Relaxed structures: Na5NpO6

In Na5NpO6, one Na atom in 15 (site 3 of 3) was replaced by Mg, K or Sr. All runs used one cell of 36 atoms, in which the atoms and the lattice relaxed.

Mg substituting for Na (site 3 of 3) in Na5NpO6 (C2/m), 1 in 15, spin-polarized, relaxed in PBEsol:
36
Lattice="0.8791 -4.922 5.4026 0.8791 4.922 5.4026 -7.6937 0 5.3699" pbc="T T T"
Na -1.029 -1.615 2.692
O 0.239 -0.03 3.847
O -3.09 -1.401 3.905
Na -1.978 -3.169 5.392
Na -1.978 0.012 5.392
Na -1.978 3.249 5.392
O -1.387 -4.869 6.941
O -6.6 -1.616 6.915
O -0.867 -1.401 6.879
O -4.196 -0.03 6.937
O -6.647 1.371 6.875
O -0.888 1.441 6.891
Np -3.028 -4.887 8.097
Mg -5.825 -3.277 8.077
Na -0.114 -3.28 8.099
Na -2.928 -1.615 8.092
Np -5.825 -0.061 8.077
Np -0.05 0.035 8.089
Na -2.964 1.642 8.087
Na -5.825 3.237 8.077
O -4.76 -4.8 9.195
O -5.051 -1.616 9.238
O -1.691 0.053 9.245
O -2.19 -3.481 9.295
O 0.72 -1.412 9.29
O -5.004 1.371 9.279
O 0.89 1.485 9.252
Na -6.804 1.712 10.748
Na -3.968 -3.21 10.808
Na -6.797 -1.75 10.786
Na -4.009 -0.033 10.797
Na -3.974 3.172 10.77
Na -6.762 4.889 10.758
O -2.919 -1.412 12.299
O -3.089 1.485 12.337
O -6.011 0.122 12.361

K substituting for Na (site 3 of 3) in Na5NpO6 (C2/m), 1 in 15, relaxed in PBEsol:
36
Lattice="0.875 -5.0478 5.3604 0.875 5.0478 5.3604 -8.0111 0 5.386" pbc="T T T"
Na -1.018 -1.706 2.706
O 0.257 0.039 3.793
O -3.119 -1.48 3.883
O -3.15 1.423 3.881
Na -2.087 -3.267 5.369
Na -2.087 -0.013 5.369
Na 0.835 1.737 5.358
Na -2.087 3.227 5.369
Na 0.664 -5.033 5.489
O -6.923 -1.326 6.85
O -1.055 -1.48 6.855
O -4.431 0.039 6.945
O -1.024 1.423 6.857
O -6.906 1.515 6.852
O -1.382 5.008 6.917
Na -3.156 -1.706 8.032
Na -3.13 1.691 8.045
Np -3.04 5.006 8.034
Na -0.169 -3.356 8.053
Np -0.259 -0.042 8.064
Np -6.093 0.082 8.062
O -1.917 -0.039 9.181
O -4.662 4.971 9.167
O 0.591 -1.461 9.268
O -5.262 -1.326 9.274
O 0.536 1.402 9.267
O -5.28 1.515 9.272
Na -3.963 0.015 10.609
Na -4.134 -3.31 10.741
Na -4.179 3.335 10.725
Na -7.131 -1.713 10.76
O -3.015 -1.461 12.19
O -2.96 1.402 12.192
O -6.648 -0.077 12.318
Na -5.218 -1.644 13.422
K -5.218 1.656 13.422

K substituting for Na (site 3 of 3) in Na5NpO6 (C2/m), 1 in 15, relaxed in r2SCAN:
36
Lattice="0.877 -5.0407 5.3492 0.877 5.0407 5.3492 -7.9962 0 5.3693" pbc="T T T"
Na -1.015 -1.704 2.698
O -5.52 -0.084 3.805
O 0.255 0.039 3.79
O -3.105 -1.486 3.876
O -3.137 1.429 3.874
Na 0.835 1.753 5.345
Na -2.081 -3.246 5.356
Na 0.877 -1.727 5.36
Na -2.081 -0.012 5.356
Na -2.081 3.206 5.356
Na 0.658 -5.024 5.481
O -1.056 -1.486 6.836
O -6.917 -1.323 6.823
O -1.024 1.429 6.838
O -6.897 1.519 6.828
O -4.416 0.039 6.922
O -1.372 5 6.896
Na -0.163 -3.352 8.034
Na -3.146 -1.704 8.014
Np -0.256 -0.043 8.046
Np -6.079 0.083 8.041
Na -3.121 1.689 8.027
Np -3.028 4.997 8.015
O -1.913 -0.041 9.165
O 0.603 -1.465 9.252
O -5.24 -1.323 9.258
O 0.537 1.406 9.254
O -5.261 1.519 9.253
Na -3.943 0.017 10.58
Na -4.119 -3.287 10.716
Na -4.162 3.314 10.701
O -3.01 -1.465 12.159
O -2.944 1.406 12.156
O -6.638 -0.084 12.276
Na -5.202 -1.64 13.39
K -5.202 1.651 13.39

Sr substituting for Na (site 3 of 3) in Na5NpO6 (C2/m), 1 in 15, spin-polarized, relaxed in PBEsol:
36
Lattice="0.8791 -5.0434 5.3834 0.8791 5.0434 5.3834 -7.9585 0 5.3945" pbc="T T T"
Na -1.043 -1.689 2.725
O -5.59 -0.011 3.805
O 0.255 0.034 3.802
O -3.116 -1.471 3.903
O -3.132 1.422 3.88
Na 0.811 1.742 5.34
Na -2.067 -3.266 5.387
Na -2.067 -0.01 5.387
Na -4.944 1.742 5.434
Na -2.067 3.247 5.387
Na 0.672 5.025 5.537
O -1.018 -1.471 6.871
O -6.859 -1.432 6.885
O -1.002 1.422 6.895
O -6.863 1.494 6.859
O -1.368 5.021 6.923
O -4.389 0.034 6.972
Na -3.091 -1.689 8.049
Na -0.158 -3.352 8.068
Np -0.229 -0.033 8.096
Np -6.046 0.069 8.084
Na -3.097 1.691 8.09
Na -6.046 3.358 8.084
Np -3.025 5.01 8.061
O -1.886 -0.022 9.235
O 0.61 -1.459 9.291
O -5.233 -1.432 9.284
O 0.655 1.43 9.286
O -5.229 1.494 9.31
Na -3.926 -0.019 10.621
Na -4.149 3.36 10.719
Na -7.064 -1.684 10.833
O -2.985 -1.459 12.25
O -3.03 1.43 12.255
O -6.502 -0.011 12.363
Sr -5.167 1.661 13.468

Sr substituting for Na (site 3 of 3) in Na5NpO6 (C2/m), 1 in 15, spin-polarized, relaxed in r2SCAN:
36
Lattice="0.8802 -5.0393 5.372 0.8802 5.0393 5.372 -7.952 0 5.3805" pbc="T T T"
Na -1.037 -1.687 2.719
O -5.576 -0.021 3.803
O 0.254 0.036 3.8
O -3.103 -1.477 3.896
O -3.122 1.425 3.872
Na 0.811 1.757 5.328
Na -2.064 -3.249 5.375
Na -2.064 -0.011 5.375
Na -4.939 1.757 5.422
Na -2.064 3.227 5.375
Na 0.667 5.022 5.529
O -6.863 1.504 6.836
O -3.862 3.576 6.847
O -1.025 -1.477 6.854
O -6.864 -1.427 6.858
O -1.006 1.425 6.877
O -1.359 5.012 6.903
O -4.382 0.036 6.95
Na -0.152 -3.351 8.047
Na -3.091 -1.687 8.031
Np -3.015 5.003 8.042
Np -0.233 -0.037 8.08
Np -6.04 0.075 8.065
Na -3.095 1.688 8.074
Na -6.04 3.356 8.065
O -1.888 -0.027 9.219
O 0.614 -1.463 9.275
O -5.216 -1.427 9.272
O 0.647 1.432 9.277
O -5.217 1.504 9.294
Na -3.915 -0.017 10.593
Na -4.142 3.344 10.695
Na -7.058 -1.696 10.807
O -3.014 1.432 12.217
O -6.504 -0.021 12.327
Sr -5.16 1.66 13.437
